Relaxed structures: Cd2ZnS3

In Cd2ZnS3, every Zn atom was replaced by Be or Mg. Each began in the structure of Cd2ZnS3, and the atoms and the lattice relaxed within its symmetry.

Cd2BeS3 (P3m1), relaxed in PBEsol (VASP):
{"group": "P3m1", "cell": {"a": 3.867, "c": 9.764}, "sites": [["Be", "1a", 0, 0, 0.3367], ["Cd", "1b", "1/3", "2/3", 0.0221], ["Cd", "1c", "2/3", "1/3", 0.6566], ["S", "1a", 0, 0, 0.5469], ["S", "1b", "1/3", "2/3", 0.2777], ["S", "1c", "2/3", "1/3", 0.9099]]}
